Computed properties of LuIrAl (P-62m)

This crystal was built from UIrAl (P-62m) by replacing U by Lu.

Method
Structure relaxed by PBEsol in our DFT code. Also run on that structure: the hybrid HSE06 (our DFT code) and the hybrid HSEsol (our DFT code). Relaxed separately: the machine-learned potential SevenNet-l3i5.

Computing times, on virtual CPUs of a shared Intel Xeon server
Method | k-points | One run
PBEsol (our DFT code) | 6×6×8 | 97 s on 1 CPU
r2SCAN (VASP) | 6×6×8 | not given
HSE06 (our DFT code) | 6×6×8 | 4.7 min on 8 CPUs
HSEsol (our DFT code) | 6×6×8 | 5.7 min on 8 CPUs
SevenNet-l3i5 | n/a | under 1 s on 1 CPU
One run is the wall time to compute the 9-atom cell from scratch, at fixed geometry with those k-points, plus any analysis of its bands, orbitals and charges, which differs between methods.

HSE06 tends to make a metal's bands too wide and its moments too large, so a GGA is often nearer to measurement. HSEsol tends to make a metal's bands too wide and its moments too large, so a GGA is often nearer to measurement. HSEsol is HSE06's screened hybrid on PBEsol in place of PBE. The density of states is a broadened average over interpolated bands, and can be 20% or more from the value at the Fermi level itself.

Structure
data_LuIrAl
_symmetry_space_group_name_H-M 'P-62m'
_symmetry_Int_Tables_number 189
_cell_length_a 6.906
_cell_length_b 6.906
_cell_length_c 3.912
_cell_angle_alpha 90
_cell_angle_beta 90
_cell_angle_gamma 120
loop_
_atom_site_label
_atom_site_fract_x
_atom_site_fract_y
_atom_site_fract_z
Al1 0 0.2459 0
Ir1 0.3333 0.6667 0
Ir2 0 0 0.5
Lu1 0 0.5881 0.5

Properties
Property | Method and value
Formation energy (eV/atom) | PBEsol gives −0.909, SevenNet-l3i5 gives −1.005
Volume per atom (Å³) | PBEsol gives 17.96, SevenNet-l3i5 gives 18.59
Bulk modulus (GPa) | SevenNet-l3i5 gives 140
Density of states at E_F (states/eV per atom) | PBEsol gives 0.63, HSE06 gives 0.48, HSEsol gives 0.48

It has no band gap in PBEsol, and the states at the Fermi level are mainly Lu d and Ir d. It has none in HSE06 or HSEsol either.

Stability
At 0 K, SevenNet-l3i5 finds no imaginary vibration in a supercell of 72 atoms.